Relaxed structures: In3GaSe4

One point defect at a time was put into In3GaSe4: Ga-on-Se antisite (site 2 of 4); In vacancy (site 2 of 3). The perfect cell has 32 atoms. Its lattice was held, and the atoms relaxed.

In3GaSe4 (P3m1), relaxed in rev-vdW-DF2 (VASP):
{"group": "P3m1", "cell": {"a": 3.983, "c": 16.74}, "sites": [["Ga", "1a", 0, 0, 0.833], ["In", "1a", 0, 0, 0.6758], ["In", "1c", "2/3", "1/3", 0.1654], ["In", "1c", "2/3", "1/3", 0.3324], ["Se", "1a", 0, 0, 0.0862], ["Se", "1a", 0, 0, 0.4116], ["Se", "1c", "2/3", "1/3", 0.5968], ["Se", "1c", "2/3", "1/3", 0.8988]]}

A neutral Ga-on-Se antisite (site 2 of 4) in In3GaSe4 (P3m1), 32-atom cell, spin-polarized, relaxed in rev-vdW-DF2 (VASP):
{"group": "P3m1", "cell": {"a": 7.965, "c": 16.74}, "sites": [["Ga", "1a", 0, 0, 0.0514], ["Ga", "1a", 0, 0, 0.8316], ["Ga", "3d", 0.0009, 0.5005, 0.8374], ["In", "1a", 0, 0, 0.6747], ["In", "1b", "1/3", "2/3", 0.1639], ["In", "1b", "1/3", "2/3", 0.3314], ["In", "3d", 0.314, 0.157, 0.1629], ["In", "3d", 0.3356, 0.1678, 0.3322], ["In", "3d", 0.5008, 0.0016, 0.6791], ["Se", "1a", 0, 0, 0.4107], ["Se", "1b", "1/3", "2/3", 0.6013], ["Se", "1b", "1/3", "2/3", 0.9022], ["Se", "3d", 0.002, 0.501, 0.4124], ["Se", "3d", 0.3276, 0.1638, 0.9018], ["Se", "3d", 0.336, 0.168, 0.5985], ["Se", "3d", 0.5014, 0.0027, 0.0868]]}

A neutral In vacancy (site 2 of 3) in In3GaSe4 (P3m1), 32-atom cell, spin-polarized, relaxed in rev-vdW-DF2 (VASP):
31
Lattice="7.9654 0 0 -3.9827 6.8982 0 0 0 16.7404" pbc="T T T"
Se 7.936 0.016 1.434
Se 1.971 3.46 1.433
Se 3.941 0.012 1.45
Se 5.942 3.478 1.45
In 1.953 1.167 2.783
In 5.944 1.166 2.758
In -0.017 4.608 2.774
In 3.948 4.622 2.782
In 1.971 1.154 5.594
In 5.962 1.155 5.565
In 0.001 4.597 5.581
In 3.968 4.612 5.594
Se 3.974 0.005 6.9
Se 7.939 0.014 6.925
Se 1.986 3.451 6.918
Se 5.964 3.453 6.9
Se 2.227 0.952 10.012
Se 0.15 4.508 9.966
Se 4.27 4.488 10.014
In 2.228 3.309 11.082
Se 6.874 0.624 11.315
In -1.812 3.327 11.333
In 0.188 6.797 11.335
Ga 7.475 0.28 13.734
Ga 1.784 3.567 13.706
Ga 3.729 0.064 13.926
Ga 5.791 3.633 13.924
Se 1.62 1.237 14.784
Se 3.72 4.873 14.784
Se -0.132 4.673 15.035
Se 5.637 1.342 15.09
